Relaxed structures: Ga2TeSSe

In Ga2TeSSe, every Ga atom was replaced by Al or In. Each began in the structure of Ga2TeSSe, and the atoms and the lattice relaxed within its symmetry.

Ga2TeSSe (Cc), relaxed in r2SCAN (our DFT code):
{"group": "Cc", "cell": {"a": 10.462, "b": 9.819, "c": 7.278, "beta": 129.1}, "sites": [["Ga", "4a", 0.0078, 0.2397, 0.5041], ["Ga", "4a", 0.2467, 0.0125, 0.5052], ["S", "4a", 0.069, 0.0068, 0.6007], ["Se", "4a", 0.4761, 0.133, 0.2488], ["Te", "4a", 0.2755, 0.2822, 0.5417]]}

Ga2TeSSe (Cc), relaxed in PBEsol+D3(BJ) (SIESTA):
{"group": "Cc", "cell": {"a": 10.442, "b": 9.305, "c": 7.095, "beta": 129.76}, "sites": [["Ga", "4a", 0.0043, 0.2389, 0.5012], ["Ga", "4a", 0.2539, 0.0197, 0.5086], ["S", "4a", 0.0689, 0.0059, 0.0894], ["Se", "4a", 0.4853, 0.1351, 0.2753], ["Te", "4a", 0.2629, 0.3047, 0.5259]]}

Al2TeSSe (Cc), relaxed in PBEsol+D3(BJ) (SIESTA):
{"group": "Cc", "cell": {"a": 10.416, "b": 9.279, "c": 7.053, "beta": 129.58}, "sites": [["Al", "4a", 0.0064, 0.2384, 0.5034], ["Al", "4a", 0.2519, 0.0198, 0.5086], ["S", "4a", 0.0711, 0.0036, 0.0923], ["Se", "4a", 0.4814, 0.1351, 0.2697], ["Te", "4a", 0.2645, 0.3048, 0.5263]]}

In2TeSSe (Cc), relaxed in PBEsol (our DFT code) (doubtful: two programs disagree under PBEsol):
{"group": "Cc", "cell": {"a": 10.897, "b": 10.455, "c": 7.702, "beta": 128.66}, "sites": [["In", "4a", 0.008, 0.2449, 0.5042], ["In", "4a", 0.2456, 0.0124, 0.5012], ["S", "4a", 0.0577, 0.0069, 0.5916], ["Se", "4a", 0.4817, 0.1299, 0.2616], ["Te", "4a", 0.2822, 0.2812, 0.5416]]}

In2TeSSe (Cc), relaxed in PBEsol+D3(BJ) (SIESTA) (doubtful: it relaxed to a cell whose proportions differ from the given one's by over 8%):
{"group": "Cc", "cell": {"a": 11.013, "b": 9.558, "c": 7.516, "beta": 129.26}, "sites": [["In", "4a", 0.2623, 0.0306, 0.5001], ["In", "4a", 0.4977, 0.2653, 0.0026], ["S", "4a", 0.0702, 0.0211, 0.0763], ["Se", "4a", 0.4878, 0.1338, 0.2897], ["Te", "4a", 0.2572, 0.3239, 0.5318]]}

Al2TeSSe (Cc), held on the lattice of Ga2TeSSe, relaxed in r2SCAN (our DFT code):
{"group": "Cc", "cell": {"a": 10.46, "b": 9.822, "c": 7.277, "beta": 129.1}, "sites": [["Al", "4a", 0.0101, 0.2377, 0.5071], ["Al", "4a", 0.2445, 0.013, 0.5059], ["S", "4a", 0.0716, 0.0085, 0.6043], ["Se", "4a", 0.4724, 0.1324, 0.2406], ["Te", "4a", 0.2766, 0.2824, 0.5426]]}

Al2TeSSe (Cc), held on the lattice of Ga2TeSSe, relaxed in PBEsol (our DFT code):
{"group": "Cc", "cell": {"a": 10.363, "b": 9.728, "c": 7.189, "beta": 129.03}, "sites": [["Al", "4a", 0.0097, 0.2396, 0.5061], ["Al", "4a", 0.2451, 0.0141, 0.5064], ["S", "4a", 0.0677, 0.0074, 0.6004], ["Se", "4a", 0.4766, 0.1307, 0.2502], ["Te", "4a", 0.2761, 0.2855, 0.5373]]}

Al2TeSSe (Cc), held on the lattice of Ga2TeSSe, relaxed in PBEsol+D3(BJ) (SIESTA):
{"group": "Cc", "cell": {"a": 10.438, "b": 9.304, "c": 7.094, "beta": 129.73}, "sites": [["Al", "4a", 0.0067, 0.2385, 0.5037], ["Al", "4a", 0.2512, 0.019, 0.5083], ["S", "4a", 0.0711, 0.0031, 0.093], ["Se", "4a", 0.481, 0.1355, 0.2678], ["Te", "4a", 0.2652, 0.3034, 0.5276]]}
